Relaxed structures: WPd5Cu4

Films of WPd5Cu4 were cut with (110) or (101) faces. Each has the bulk's composition, and bare surfaces. Indices refer to the conventional cell of the ordered crystal (P4/mmm). On the tetragonal axes of the simpler crystal in which Cu and W aren't told apart, (110) is of the type {110} and (101) is of the type {501}. The in-plane lattice was held at the bulk's, and all atoms relaxed.

The (101) surface of WPd5Cu4 (P4/mmm), 11.0 Å film, relaxed in r2SCAN:
40
Lattice="17.547 0 0 0 2.8023 0 0 0 23.4527" pbc="T T F"
Cu 9.947 0 6.514
Pd 1.626 1.401 6.519
Cu 13.583 0 7.108
Pd 5.166 1.401 7.119
Pd 7.993 1.401 7.432
W 17.396 0 7.886
Pd 11.604 1.401 7.871
Cu 3.21 0 8.008
Pd 15.223 1.401 8.495
Cu 6.363 0 8.897
Cu 9.619 0 8.946
Pd 1.468 1.401 9.469
Cu 13.04 0 9.575
Pd 4.373 1.401 9.855
W 16.785 0 10.368
Pd 7.968 1.401 10.368
Pd 11.029 1.401 10.642
Pd 14.588 1.401 11.242
Cu 2.768 0 11.312
Cu 5.974 0 11.4
Cu 9.358 0 12.053
Cu 12.565 0 12.141
Pd 0.745 1.401 12.211
Pd 4.304 1.401 12.811
W 16.094 0 13.084
Pd 7.364 1.401 13.085
Pd 10.96 1.401 13.598
Cu 2.293 0 13.878
Pd 13.865 1.401 13.983
Cu 5.714 0 14.507
Cu 8.969 0 14.556
Pd 0.109 1.401 14.958
Cu 12.122 0 15.445
W 15.484 0 15.567
Pd 3.729 1.401 15.581
Pd 7.34 1.401 16.021
Cu 1.749 0 16.344
Pd 10.166 1.401 16.334
Cu 5.386 0 16.939
Pd 13.707 1.401 16.934

The (101) surface of WPd5Cu4 (P4/mmm), 11.0 Å film, relaxed in PBEsol:
40
Lattice="17.5094 0 0 0 2.7816 0 0 0 23.4527" pbc="T T F"
Pd 1.621 1.391 6.541
Cu 9.912 0 6.569
Cu 13.551 0 7.144
Pd 5.163 1.391 7.168
Pd 7.962 1.391 7.492
W 17.354 0 7.882
Pd 11.576 1.391 7.915
Cu 3.196 0 8.022
Pd 15.198 1.391 8.523
Cu 6.339 0 8.941
Cu 9.605 0 8.987
Pd 1.448 1.391 9.473
Cu 13.025 0 9.596
Pd 4.343 1.391 9.868
W 16.747 0 10.375
Pd 7.95 1.391 10.388
Pd 11.025 1.391 10.661
Pd 14.568 1.391 11.25
Cu 2.736 0 11.304
Cu 5.949 0 11.406
Cu 9.351 0 12.047
Cu 12.564 0 12.149
Pd 0.732 1.391 12.203
Pd 4.275 1.391 12.792
W 16.063 0 13.078
Pd 7.349 1.391 13.065
Pd 10.957 1.391 13.584
Cu 2.275 0 13.857
Pd 13.852 1.391 13.98
Cu 5.695 0 14.466
Cu 8.961 0 14.512
Pd 0.102 1.391 14.93
Cu 12.104 0 15.43
Pd 3.724 1.391 15.538
W 15.455 0 15.571
Pd 7.337 1.391 15.96
Cu 1.748 0 16.309
Pd 10.137 1.391 16.285
Cu 5.388 0 16.884
Pd 13.679 1.391 16.911
